Relaxed structures: MnBiSe2Br

The outermost plane of Bi on both faces of a (001) film of MnBiSe2Br was replaced by As, In or Sb. The film has 20 atoms in its cell. They relaxed, at the in-plane lattice that an earlier step gave it.

A (001) film of MnBiSe2Br, about 13 Å thick, spin-polarized, not the ground state, relaxed in PBEsol:
20
Lattice="9.7625 0 0 0 3.9825 0 0 0 25.005" pbc="T T F"
Bi 6.948 0.996 6.935
Br 0.667 0.996 7.468
Se 4.425 0.996 7.651
Se 7.494 2.987 8.711
Mn 0.308 2.987 9.133
Mn 4.851 2.987 9.341
Se 2.514 2.987 10.332
Se 9.296 0.996 10.963
Br 5.579 0.996 11.087
Bi 1.959 0.996 12.28
Bi 7.804 2.987 12.724
Br 4.184 2.987 13.918
Se 0.467 2.987 14.041
Se 7.248 0.996 14.673
Mn 4.911 0.996 15.664
Mn 9.454 0.996 15.872
Se 2.269 0.996 16.294
Se 5.338 2.987 17.354
Br 9.096 2.987 17.537
Bi 2.814 2.987 18.07

A (001) film of MnBiSe2Br, about 13 Å thick, spin-polarized, not the ground state, relaxed in r2SCAN:
20
Lattice="9.7625 0 0 0 3.9825 0 0 0 25.005" pbc="T T F"
Bi 6.887 0.996 6.697
Br 0.71 0.996 7.308
Se 4.395 0.996 7.43
Se 7.476 2.987 8.463
Mn 0.308 2.987 8.998
Mn 4.842 2.987 9.224
Se 2.5 2.987 10.277
Se 9.262 0.996 10.946
Br 5.581 0.996 10.98
Bi 1.922 0.996 12.205
Bi 7.84 2.987 12.8
Br 4.182 2.987 14.025
Se 0.5 2.987 14.059
Se 7.262 0.996 14.728
Mn 4.92 0.996 15.781
Mn 9.454 0.996 16.007
Se 2.287 0.996 16.542
Se 5.367 2.987 17.575
Br 9.053 2.987 17.697
Bi 2.876 2.987 18.308

A (001) film of MnBiSe2Br, about 13 Å thick, with As for the outermost Bi, spin-polarized, relaxed in PBEsol:
20
Lattice="9.7625 0 0 0 3.9825 0 0 0 24.1441" pbc="T T F"
As 6.825 0.996 6.734
Br 0.621 0.996 7.106
Se 4.53 0.996 7.291
Se 7.372 2.987 8.176
Mn 0.178 2.987 8.697
Mn 4.873 2.987 8.992
Se 2.469 2.987 9.817
Se 9.257 0.996 10.532
Br 5.562 0.996 10.712
Bi 1.951 0.996 11.774
Bi 7.812 2.987 12.37
Br 4.201 2.987 13.433
Se 0.506 2.987 13.612
Se 7.294 0.996 14.328
Mn 4.89 0.996 15.152
Mn 9.585 0.996 15.447
Se 2.39 0.996 15.968
Se 5.233 2.987 16.853
Br 9.142 2.987 17.038
As 2.937 2.987 17.41

A (001) film of MnBiSe2Br, about 13 Å thick, with As for the outermost Bi, spin-polarized, relaxed in r2SCAN:
20
Lattice="9.7625 0 0 0 3.9825 0 0 0 24.1441" pbc="T T F"
As 6.71 0.996 6.46
Br 0.717 0.996 6.923
Se 4.472 0.996 7.063
Se 7.373 2.987 7.913
Mn 0.217 2.987 8.534
Mn 4.874 2.987 8.893
Se 2.465 2.987 9.791
Se 9.226 0.996 10.5
Br 5.569 0.996 10.604
Bi 1.901 0.996 11.717
Bi 7.862 2.987 12.427
Br 4.194 2.987 13.54
Se 0.537 2.987 13.644
Se 7.297 0.996 14.353
Mn 4.889 0.996 15.251
Mn 9.545 0.996 15.61
Se 2.39 0.996 16.231
Se 5.29 2.987 17.081
Br 9.046 2.987 17.221
As 3.052 2.987 17.684

A (001) film of MnBiSe2Br, about 13 Å thick, with In for the outermost Bi, spin-polarized, relaxed in PBEsol:
20
Lattice="9.7625 0 0 0 3.9825 0 0 0 24.1441" pbc="T T F"
In 6.881 0.996 6.64
Br 0.395 0.996 7.161
Se 4.3 0.996 7.381
Se 7.287 2.987 8.403
Mn 0.007 2.987 8.82
Mn 4.83 2.987 8.844
Se 2.418 2.987 9.729
Se 9.284 0.996 10.599
Br 5.337 0.996 10.709
Bi 2.05 0.996 11.711
Bi 7.713 2.987 12.433
Br 4.425 2.987 13.435
Se 0.479 2.987 13.546
Se 7.345 0.996 14.415
Mn 4.933 0.996 15.3
Mn 9.755 0.996 15.324
Se 2.475 0.996 15.741
Se 5.462 2.987 16.764
Br 9.367 2.987 16.983
In 2.881 2.987 17.504

A (001) film of MnBiSe2Br, about 13 Å thick, with In for the outermost Bi, spin-polarized, relaxed in r2SCAN:
20
Lattice="9.7625 0 0 0 3.9825 0 0 0 24.1441" pbc="T T F"
In 6.771 0.996 6.35
Br 0.482 0.996 7.005
Se 4.243 0.996 7.174
Se 7.3 2.987 8.061
Mn 0.021 2.987 8.665
Mn 4.845 2.987 8.728
Se 2.416 2.987 9.689
Br 5.417 0.996 10.603
Se 9.242 0.996 10.55
Bi 1.988 0.996 11.643
Bi 7.775 2.987 12.501
Br 4.346 2.987 13.541
Se 0.521 2.987 13.594
Se 7.346 0.996 14.455
Mn 4.917 0.996 15.416
Mn 9.741 0.996 15.479
Se 2.463 0.996 16.083
Se 5.519 2.987 16.97
Br 9.28 2.987 17.139
In 2.991 2.987 17.794

A (001) film of MnBiSe2Br, about 13 Å thick, with Sb for the outermost Bi, spin-polarized, relaxed in PBEsol:
20
Lattice="9.7625 0 0 0 3.9825 0 0 0 24.1441" pbc="T T F"
Sb 6.882 0.996 6.545
Br 0.665 0.996 7.055
Se 4.449 0.996 7.237
Se 7.46 2.987 8.22
Mn 0.283 2.987 8.686
Mn 4.859 2.987 8.948
Se 2.502 2.987 9.883
Se 9.28 0.996 10.526
Br 5.583 0.996 10.67
Bi 1.945 0.996 11.831
Bi 7.817 2.987 12.314
Br 4.179 2.987 13.474
Se 0.482 2.987 13.618
Se 7.261 0.996 14.261
Mn 4.904 0.996 15.196
Mn 9.48 0.996 15.458
Se 2.303 0.996 15.924
Se 5.314 2.987 16.907
Br 9.098 2.987 17.089
Sb 2.88 2.987 17.599

A (001) film of MnBiSe2Br, about 13 Å thick, with Sb for the outermost Bi, spin-polarized, relaxed in r2SCAN:
20
Lattice="9.7625 0 0 0 3.9825 0 0 0 24.1441" pbc="T T F"
Sb 6.802 0.996 6.3
Br 0.715 0.996 6.895
Se 4.406 0.996 7.016
Se 7.443 2.987 7.964
Mn 0.291 2.987 8.549
Mn 4.852 2.987 8.832
Se 2.492 2.987 9.836
Se 9.249 0.996 10.507
Br 5.586 0.996 10.561
Bi 1.909 0.996 11.759
Bi 7.854 2.987 12.385
Se 0.514 2.987 13.637
Br 4.176 2.987 13.583
Se 7.271 0.996 14.308
Mn 4.91 0.996 15.312
Mn 9.471 0.996 15.595
Se 2.319 0.996 16.18
Se 5.356 2.987 17.128
Br 9.047 2.987 17.249
Sb 2.96 2.987 17.844
